Relaxed structures: NbNi2Sn

Films of NbNi2Sn with (110) faces were cut to different thicknesses. Each has the bulk's composition, and bare surfaces. The in-plane lattice was held at the bulk's, and all atoms relaxed.

NbNi2Sn (Fm-3m), relaxed in r2SCAN:
{"group": "Fm-3m", "cell": {"a": 6.149}, "sites": [["Nb", "4a", 0, 0, 0], ["Ni", "8c", 0.25, 0.25, 0.25], ["Sn", "4b", 0, 0, 0.5]]}

NbNi2Sn (Fm-3m), relaxed in PBEsol:
{"group": "Fm-3m", "cell": {"a": 6.119}, "sites": [["Nb", "4a", 0, 0, 0], ["Ni", "8c", 0.25, 0.25, 0.25], ["Sn", "4b", 0, 0, 0.5]]}

NbNi2Sn (Fm-3m), relaxed in r2SCAN+rVV10:
{"group": "Fm-3m", "cell": {"a": 6.13}, "sites": [["Nb", "4a", 0, 0, 0], ["Ni", "8c", 0.25, 0.25, 0.25], ["Sn", "4b", 0, 0, 0.5]]}

The (110) surface of NbNi2Sn (Fm-3m), 6.5 Å film, relaxed in r2SCAN:
12
Lattice="4.348 0 0 0 6.1491 0 0 0 17.3268" pbc="T T F"
Sn 2.174 0 6.254
Ni 0 1.656 6.6
Nb 2.174 3.075 6.619
Ni 0 4.493 6.6
Nb 0 0 8.663
Ni 2.174 1.403 8.663
Sn 0 3.075 8.663
Ni 2.174 4.746 8.663
Ni 0 1.656 10.727
Nb 2.174 3.075 10.708
Ni 0 4.493 10.727
Sn 2.174 0 11.072

The (110) surface of NbNi2Sn (Fm-3m), 6.5 Å film, relaxed in PBEsol:
12
Lattice="4.3266 0 0 0 6.1188 0 0 0 17.3268" pbc="T T F"
Sn 2.163 0 6.257
Ni 0 1.645 6.595
Nb 2.163 3.059 6.644
Ni 0 4.474 6.595
Nb 0 0 8.663
Ni 2.163 1.382 8.663
Sn 0 3.059 8.663
Ni 2.163 4.737 8.663
Ni 0 1.645 10.732
Nb 2.163 3.059 10.683
Ni 0 4.474 10.732
Sn 2.163 0 11.07

The (110) surface of NbNi2Sn (Fm-3m), 6.5 Å film, relaxed in r2SCAN+rVV10:
12
Lattice="4.3343 0 0 0 6.1297 0 0 0 17.3268" pbc="T T F"
Sn 2.167 0 6.26
Ni 0 1.646 6.603
Nb 2.167 3.065 6.616
Ni 0 4.484 6.603
Nb 0 0 8.663
Ni 2.167 1.403 8.663
Sn 0 3.065 8.663
Ni 2.167 4.727 8.663
Ni 0 1.646 10.724
Nb 2.167 3.065 10.711
Ni 0 4.484 10.724
Sn 2.167 0 11.067

The (110) surface of NbNi2Sn (Fm-3m), 8.7 Å film, relaxed in r2SCAN:
16
Lattice="4.348 0 0 0 6.1491 0 0 0 19.4902" pbc="T T F"
Sn 2.174 0 6.162
Nb 2.174 3.075 6.514
Ni 0 1.693 6.716
Ni 0 4.456 6.716
Ni 2.174 1.498 8.419
Ni 2.174 4.651 8.419
Nb 0 0 8.613
Sn 0 3.075 8.848
Sn 2.174 0 10.642
Nb 2.174 3.075 10.877
Ni 0 1.577 11.072
Ni 0 4.572 11.072
Ni 2.174 1.381 12.775
Ni 2.174 4.768 12.775
Nb 0 0 12.976
Sn 0 3.075 13.328

The (110) surface of NbNi2Sn (Fm-3m), 8.7 Å film, relaxed in PBEsol:
16
Lattice="4.3266 0 0 0 6.1188 0 0 0 19.4902" pbc="T T F"
Sn 2.163 0 6.156
Nb 2.163 3.059 6.537
Ni 0 1.683 6.72
Ni 0 4.436 6.72
Ni 2.163 1.47 8.414
Ni 2.163 4.649 8.414
Nb 0 0 8.632
Sn 0 3.059 8.851
Sn 2.163 0 10.639
Nb 2.163 3.059 10.858
Ni 0 1.589 11.076
Ni 0 4.529 11.076
Ni 2.163 1.376 12.77
Ni 2.163 4.742 12.77
Nb 0 0 12.954
Sn 0 3.059 13.334

The (110) surface of NbNi2Sn (Fm-3m), 8.7 Å film, relaxed in r2SCAN+rVV10:
16
Lattice="4.3343 0 0 0 6.1297 0 0 0 19.4902" pbc="T T F"
Sn 2.167 0 6.176
Nb 2.167 3.065 6.513
Ni 0 1.684 6.721
Ni 0 4.445 6.721
Ni 2.167 1.501 8.427
Ni 2.167 4.629 8.427
Nb 0 0 8.62
Sn 0 3.065 8.849
Sn 2.167 0 10.641
Nb 2.167 3.065 10.87
Ni 0 1.564 11.063
Ni 0 4.566 11.063
Ni 2.167 1.381 12.769
Ni 2.167 4.749 12.769
Nb 0 0 12.977
Sn 0 3.065 13.314

The (110) surface of NbNi2Sn (Fm-3m), 10.8 Å film, relaxed in r2SCAN:
20
Lattice="4.348 0 0 0 6.1491 0 0 0 21.6535" pbc="T T F"
Sn 2.174 0 6.172
Nb 2.174 3.075 6.571
Ni 0 1.7 6.681
Ni 0 4.449 6.681
Ni 2.174 1.443 8.5
Ni 2.174 4.706 8.5
Nb 0 0 8.599
Sn 0 3.075 8.809
Sn 2.174 0 10.827
Ni 0 1.396 10.827
Nb 2.174 3.075 10.827
Ni 0 4.753 10.827
Sn 0 3.075 12.844
Nb 0 0 13.054
Ni 2.174 1.443 13.154
Ni 2.174 4.706 13.154
Ni 0 1.7 14.973
Ni 0 4.449 14.973
Nb 2.174 3.075 15.083
Sn 2.174 0 15.482

The (110) surface of NbNi2Sn (Fm-3m), 10.8 Å film, relaxed in PBEsol:
20
Lattice="4.3266 0 0 0 6.1188 0 0 0 21.6535" pbc="T T F"
Sn 2.163 0 6.177
Nb 2.163 3.059 6.599
Ni 0 1.691 6.693
Ni 0 4.428 6.693
Ni 2.163 1.424 8.502
Ni 2.163 4.695 8.502
Nb 0 0 8.611
Sn 0 3.059 8.825
Sn 2.163 0 10.827
Ni 0 1.382 10.827
Nb 2.163 3.059 10.827
Ni 0 4.737 10.827
Sn 0 3.059 12.828
Nb 0 0 13.043
Ni 2.163 1.424 13.152
Ni 2.163 4.695 13.152
Ni 0 1.691 14.961
Ni 0 4.428 14.961
Nb 2.163 3.059 15.055
Sn 2.163 0 15.477

The (110) surface of NbNi2Sn (Fm-3m), 10.8 Å film, relaxed in r2SCAN+rVV10:
20
Lattice="4.3343 0 0 0 6.1297 0 0 0 21.6535" pbc="T T F"
Sn 2.167 0 6.186
Nb 2.167 3.065 6.576
Ni 0 1.69 6.688
Ni 0 4.44 6.688
Ni 2.167 1.441 8.512
Ni 2.167 4.689 8.512
Nb 0 0 8.607
Sn 0 3.065 8.812
Sn 2.167 0 10.827
Ni 0 1.395 10.827
Nb 2.167 3.065 10.827
Ni 0 4.735 10.827
Sn 0 3.065 12.842
Nb 0 0 13.046
Ni 2.167 1.441 13.142
Ni 2.167 4.689 13.142
Ni 0 1.69 14.966
Ni 0 4.44 14.966
Nb 2.167 3.065 15.077
Sn 2.167 0 15.468

The (110) surface of NbNi2Sn (Fm-3m), 13.0 Å film, relaxed in r2SCAN:
24
Lattice="4.348 0 0 0 6.1491 0 0 0 23.8169" pbc="T T F"
Sn 2.174 0 6.112
Nb 2.174 3.075 6.531
Ni 0 1.688 6.681
Ni 0 4.461 6.681
Ni 2.174 1.437 8.411
Ni 2.174 4.712 8.411
Nb 0 0 8.597
Sn 0 3.075 8.8
Sn 2.174 0 10.703
Nb 2.174 3.075 10.774
Ni 0 1.507 11.013
Ni 0 4.642 11.013
Ni 2.174 1.568 12.804
Ni 2.174 4.581 12.804
Nb 0 0 13.043
Sn 0 3.075 13.114
Sn 2.174 0 15.017
Nb 2.174 3.075 15.22
Ni 0 1.638 15.406
Ni 0 4.511 15.406
Ni 2.174 1.387 17.136
Ni 2.174 4.762 17.136
Nb 0 0 17.286
Sn 0 3.075 17.705

The (110) surface of NbNi2Sn (Fm-3m), 13.0 Å film, relaxed in PBEsol:
24
Lattice="4.3266 0 0 0 6.1188 0 0 0 23.8169" pbc="T T F"
Sn 2.163 0 6.116
Nb 2.163 3.059 6.56
Ni 0 1.682 6.696
Ni 0 4.437 6.696
Ni 2.163 1.414 8.41
Ni 2.163 4.705 8.41
Nb 0 0 8.62
Sn 0 3.059 8.821
Sn 2.163 0 10.698
Nb 2.163 3.059 10.76
Ni 0 1.499 11.033
Ni 0 4.62 11.033
Ni 2.163 1.56 12.784
Ni 2.163 4.558 12.784
Nb 0 0 13.057
Sn 0 3.059 13.119
Sn 2.163 0 14.996
Nb 2.163 3.059 15.197
Ni 0 1.645 15.407
Ni 0 4.474 15.407
Ni 2.163 1.378 17.121
Ni 2.163 4.741 17.121
Nb 0 0 17.257
Sn 0 3.059 17.701

The (110) surface of NbNi2Sn (Fm-3m), 13.0 Å film, relaxed in r2SCAN+rVV10:
24
Lattice="4.3343 0 0 0 6.1297 0 0 0 23.8169" pbc="T T F"
Sn 2.167 0 6.133
Nb 2.167 3.065 6.539
Ni 0 1.679 6.692
Ni 0 4.451 6.692
Ni 2.167 1.437 8.427
Ni 2.167 4.693 8.427
Nb 0 0 8.612
Sn 0 3.065 8.807
Sn 2.167 0 10.71
Nb 2.167 3.065 10.775
Ni 0 1.502 11.011
Ni 0 4.628 11.011
Ni 2.167 1.563 12.806
Ni 2.167 4.567 12.806
Nb 0 0 13.041
Sn 0 3.065 13.107
Sn 2.167 0 15.01
Nb 2.167 3.065 15.204
Ni 0 1.628 15.39
Ni 0 4.502 15.39
Ni 2.167 1.386 17.125
Ni 2.167 4.744 17.125
Nb 0 0 17.278
Sn 0 3.065 17.684
